Relaxed structures: Pt2SSe3

In a sheet of Pt2SSe3, every Pt atom was replaced by Ti, Zr, Sn or Hf. Each began in the structure of Pt2SSe3, and the atoms and the in-plane lattice relaxed within its symmetry.

A sheet of Pt2SSe3, relaxed in PBE+D3(BJ) (GPAW):
12
Lattice="6.3788 0 0 0 3.6845 0 0 0 20.372" pbc="T T F"
Se 5.301 1.842 6.391
Se 2.112 0 6.474
Pt 6.335 0 7.764
Pt 3.201 1.842 7.782
S 4.249 0 8.951
Se 1.037 1.842 9.082
Se 2.165 0 11.29
S 5.332 1.842 11.421
Pt 0.001 0 12.59
Pt 3.246 1.842 12.608
Se 1.09 1.842 13.898
Se 4.279 0 13.981

A sheet of Ti2SSe3, relaxed in PBE+D3(BJ) (GPAW):
12
Lattice="5.9722 0 0 0 3.4484 0 0 0 20.5387" pbc="T T F"
Se 1.95 0 5.812
Se 4.944 1.724 5.787
Ti 5.914 0 7.397
Ti 2.977 1.724 7.415
S 3.947 0 8.779
Se 0.958 1.724 8.945
Se 2.04 0 11.594
S 5.023 1.724 11.76
Ti 0.021 0 13.123
Ti 3.056 1.724 13.141
Se 1.048 1.724 14.726
Se 4.026 0 14.752

A sheet of Zr2SSe3, relaxed in PBE+D3(BJ) (GPAW):
12
Lattice="6.427 0 0 0 3.7138 0 0 0 20.8899" pbc="T T F"
Se 2.11 0 5.882
Se 5.326 1.857 5.86
Zr 6.379 0 7.482
Zr 3.201 1.857 7.511
S 4.256 0 8.907
Se 1.035 1.857 9.083
Se 2.191 0 11.807
S 5.397 1.857 11.983
Zr 0.026 0 13.379
Zr 3.274 1.857 13.408
Se 4.327 0 15.03
Se 1.116 1.857 15.008

A sheet of Sn2SSe3, relaxed in PBE+D3(BJ) (GPAW):
12
Lattice="6.5521 0 0 0 3.7869 0 0 0 20.7983" pbc="T T F"
Se 5.431 1.893 5.849
Se 2.172 0 5.87
Sn 6.518 0 7.45
Sn 3.269 1.893 7.482
S 4.364 0 8.917
Se 1.058 1.893 9.07
Se 2.231 0 11.728
S 5.477 1.893 11.882
Sn 0.02 0 13.317
Sn 3.323 1.893 13.348
Se 4.41 0 14.949
Se 1.117 1.893 14.928

A sheet of Hf2SSe3, relaxed in PBE+D3(BJ) (GPAW):
12
Lattice="6.3987 0 0 0 3.6975 0 0 0 20.8593" pbc="T T F"
Se 2.098 0 5.849
Se 5.301 1.849 5.828
Hf 6.349 0 7.442
Hf 3.183 1.849 7.464
S 4.235 0 8.86
Se 1.029 1.849 9.036
Se 2.183 0 11.823
S 5.376 1.849 12
Hf 0.029 0 13.395
Hf 3.261 1.849 13.418
Se 4.309 0 15.031
Se 1.114 1.849 15.011

A sheet of Hf2SSe3, held on the lattice of Pt2SSe3, relaxed in PBE+D3(BJ) (GPAW):
12
Lattice="6.3789 0 0 0 3.6846 0 0 0 20.372" pbc="T T F"
Se 2.092 0 5.595
Se 5.285 1.842 5.576
Hf 6.33 0 7.194
Hf 3.173 1.842 7.217
S 4.222 0 8.617
Se 1.026 1.842 8.794
Se 2.176 0 11.578
S 5.358 1.842 11.755
Hf 0.029 0 13.155
Hf 3.251 1.842 13.178
Se 4.296 0 14.796
Se 1.11 1.842 14.777
